Crystal record: YCr4B4 (Ccce)

The starting structure is that of TbCo4B4 (P42/nmc), with Co replaced by Cr, and Tb replaced by Y.

VASP relaxed the atoms and the lattice in PBE, with PBE PAW potentials (B, Cr_pv, Y_sv), a 520 eV cutoff, Gaussian smearing of 0.1 eV and 5×5×4 k-points along the computed cell's own vectors. The spins are collinear and spin–orbit coupling is left out, so no moment has an orbital part. An atom's moment is the part within a sphere round it, so the atoms' moments needn't add up to the cell's. In a test, such moments on V to Ni lay typically 0.2 to 0.4 μB from measured ordered moments. In a test, a search of spin orders like the one below ended with antiparallel spins for three in four known antiferromagnets, and with parallel ones for seven in eight ferromagnets.

Computing times, on virtual CPUs of a shared server
Method | k-points | Work | Runs | Total CPU time
PBE (VASP) | 5×5×4 | 1 cell of 18 atoms, relaxed | 8 | 1.8 h
A total includes any relaxation, mostly from another method's geometry, and further runs for band edges, spin states, other properties or references, whose cells and meshes can differ.

A machine-learned potential finds that the relaxed structure, once disturbed, distorts and gains about 27 meV per atom or more. The relaxed crystal lies within 0.1 Å of the higher symmetry P42/nmc. In a test of crystals so near a higher symmetry, about one in twenty had stopped over 1 meV per atom short of its minimum. The PBE formation energy is against the pure elements, each relaxed by the same method, and has no fitted corrections. In a test on known compounds, such values lay typically 0.05 eV per atom from measured enthalpies, and over 0.18 in one case of ten. It doesn't show whether the crystal is stable against other compounds.

The crystal is orthorhombic (Ccce). Its 18-atom cell in POSCAR format:
YCr4B4
1.0
5.1224 0.0085 0
0.0085 5.1224 0
0 0 7.3928
B Cr Y
8 8 2
Direct
0.8335 0.4997 0.1466
0.1665 0.5003 0.1466
0.9997 0.3335 0.6466
0.0003 0.6665 0.6466
0.6665 0.0003 0.3534
0.3335 0.9997 0.3534
0.5003 0.1665 0.8534
0.4997 0.8335 0.8534
0.2531 0.4996 0.8609
0.7469 0.5004 0.8609
0.9996 0.7531 0.3609
0.0004 0.2469 0.3609
0.2469 0.0004 0.6391
0.7531 0.9996 0.6391
0.5004 0.7469 0.1391
0.4996 0.2531 0.1391
0 0 0
0.5 0.5 0.5

Spin moments in μB, in the same order of atoms:
PBE: 0.02 −0.02 0.02 −0.02 −0.02 0.02 −0.02 0.02 1.09 −1.09 1.09 −1.09 −1.09 1.09 −1.09 1.09 0.00 0.00

Net spin moment of the 18-atom cell: PBE gives 0.00 μB
Formation energy: PBE gives −0.213 eV/atom
Volume: PBE gives 10.78 Å³ per atom

In PBE the state given has antiparallel spins that cancel, and no gap or one of under 0.1 eV. Its spins started with sizes of 3 μB on Cr. The crystal was first relaxed from a start with parallel spins, and two other patterns of signs were then tried at that geometry. The lower lay 6 meV per atom of Cr below the first state, so it was relaxed in its turn and is the one given. The first had parallel spins, with a net moment of 1.36 μB for this cell. So small a difference leaves the true order open. The relaxation kept the symmetry of the atoms and their starting spins. Any distortions of under 0.02 Å were then averaged out. The crystal started in the space group P42/nmc and ended in Ccce. That change may belong to this one state at 0 K, and need not be seen in a sample.